Computed properties of CeCu2Pb2 (I4/mmm)

This crystal was modelled from CeCu2Si2 (I4/mmm) by replacing Si by Pb.

We optimised the atoms and lattice with plane-wave PBEsol in our DFT code, keeping the symmetry. For comparison we relaxed it with the hybrid HSE06 (our DFT code) and the machine-learned potential PET-OMat-S.

Computing times, on virtual CPUs of a shared AMD EPYC server
Method | k-points | One run
PBEsol (our DFT code) | 10×10×10 | 70 s on 2 CPUs
r2SCAN (VASP) | 10×10×10 | not given
HSE06 (our DFT code) | 8×8×8 | 2.7 min on 16 CPUs
PET-OMat-S | n/a | under 1 s on 1 CPU
One run is the wall time to compute the 5-atom cell from scratch, at fixed geometry with those k-points, plus any analysis of its bands, orbitals and charges, which differs between methods.

A machine-learned potential finds that this structure, once disturbed, distorts and gains at least 69 meV per atom. HSE06 tends to make a metal's bands too wide and its moments too large, so a GGA is often nearer to measurement. The density of states is a broadened average over interpolated bands, and can be 20% or more from the value at the Fermi level itself. Bulk CeCu2Pb2 was computed with parallel spins. At its relaxed geometry under PBEsol, the lower of two antiparallel starts ends within 15 meV per magnetic atom, so the true order is left open. A review of the runs doubts the formation energy from HSE06 (our DFT code) and r2SCAN (VASP), as the reference from which the result counts may be unsound.

The crystal is tetragonal, I4/mmm (No. 139), with a = 4.445 Å, c = 11.217 Å. Its sites are Pb 4e (0, 0, 0.3706); Cu 4d (0, 1/2, 1/4); Ce 2a (0, 0, 0).

Formation energy (eV/atom): PBEsol gives −0.035, HSE06 gives −0.430, PET-OMat-S gives −0.054
Spin moment per atom (μB): PBEsol gives 0.19, HSE06 gives 0.20
Volume per atom (Å³): PBEsol gives 22.16, HSE06 gives 23.17, PET-OMat-S gives 23.86
Density of states at E_F (states/eV per atom): PBEsol gives 2.18, HSE06 gives 0.26

It has no band gap in PBEsol, and the states at the Fermi level are mainly Ce f. It has none in HSE06 either. In GPAW, PBEsol gives a density of states at E_F of 2.87 states/eV per atom. All-electron LDA in the program FLEUR disagrees on the density of states at E_F, giving 2.73 states/eV per atom. Local-orbital PBEsol in the program CP2K has no result, as it didn't converge within the allowed steps. r2SCAN-L in the program VASP has no result, as it failed a test of convergence.

At 0 K, PET-OMat-S finds it unstable, with imaginary vibration at the zone centre (down to 54i cm⁻¹).